Relaxed structures: Ta2V3Si

Biaxial strain was applied to Ta2V3Si in the (0001) plane. Positive strain is tensile. Indices refer to the conventional cell of the ordered crystal (P63/mmc). The atoms and the rest of the lattice relaxed, so that the only stress is the imposed one.

Ta2V3Si (P63/mmc), relaxed in r2SCAN (VASP):
{"group": "P6_3/mmc", "cell": {"a": 4.922, "c": 8.351}, "sites": [["Si", "2a", 0, 0, 0], ["Ta", "4f", "1/3", "2/3", 0.5616], ["V", "6h", 0.1708, 0.3415, 0.25]]}

Ta2V3Si (P63/mmc), +1.5% biaxial strain in the (0001) plane, relaxed in r2SCAN (VASP):
{"group": "P6_3/mmc", "cell": {"a": 4.995, "c": 8.246}, "sites": [["Si", "2a", 0, 0, 0], ["Ta", "4f", "1/3", "2/3", 0.561], ["V", "6h", 0.1713, 0.3426, 0.25]]}

Ta2V3Si (P63/mmc), +1.5% biaxial strain in the (0001) plane, relaxed in PBE (VASP):
{"group": "P6_3/mmc", "cell": {"a": 5.014, "c": 8.278}, "sites": [["Si", "2a", 0, 0, 0], ["Ta", "4f", "1/3", "2/3", 0.5612], ["V", "6h", 0.1712, 0.3424, 0.25]]}

Ta2V3Si (P63/mmc), +3% biaxial strain in the (0001) plane, relaxed in r2SCAN (VASP):
{"group": "P6_3/mmc", "cell": {"a": 5.069, "c": 8.128}, "sites": [["Si", "2a", 0, 0, 0], ["Ta", "4f", "1/3", "2/3", 0.5607], ["V", "6h", 0.1719, 0.3439, 0.25]]}

Ta2V3Si (P63/mmc), +3% biaxial strain in the (0001) plane, relaxed in PBE (VASP):
{"group": "P6_3/mmc", "cell": {"a": 5.088, "c": 8.16}, "sites": [["Si", "2a", 0, 0, 0], ["Ta", "4f", "1/3", "2/3", 0.5609], ["V", "6h", 0.1718, 0.3437, 0.25]]}

Ta2V3Si (P63/mmc), +4.5% biaxial strain in the (0001) plane, relaxed in r2SCAN (VASP):
{"group": "P6_3/mmc", "cell": {"a": 5.143, "c": 8.017}, "sites": [["Si", "2a", 0, 0, 0], ["Ta", "4f", "1/3", "2/3", 0.561], ["V", "6h", 0.1727, 0.3454, 0.25]]}

Ta2V3Si (P63/mmc), +4.5% biaxial strain in the (0001) plane, relaxed in PBE (VASP):
{"group": "P6_3/mmc", "cell": {"a": 5.162, "c": 8.047}, "sites": [["Si", "2a", 0, 0, 0], ["Ta", "4f", "1/3", "2/3", 0.5611], ["V", "6h", 0.1725, 0.3451, 0.25]]}

Ta2V3Si (P63/mmc), +4.5% biaxial strain in the (0001) plane, other dimensions held, relaxed in r2SCAN (VASP):
{"group": "P6_3/mmc", "cell": {"a": 5.143, "c": 8.352}, "sites": [["Si", "2a", 0, 0, 0], ["Ta", "4f", "1/3", "2/3", 0.5597], ["V", "6h", 0.1718, 0.3437, 0.25]]}

Ta2V3Si (P63/mmc), +4.5% biaxial strain in the (0001) plane, other dimensions held, relaxed in PBE (VASP):
{"group": "P6_3/mmc", "cell": {"a": 5.162, "c": 8.382}, "sites": [["Si", "2a", 0, 0, 0], ["Ta", "4f", "1/3", "2/3", 0.5601], ["V", "6h", 0.1717, 0.3435, 0.25]]}
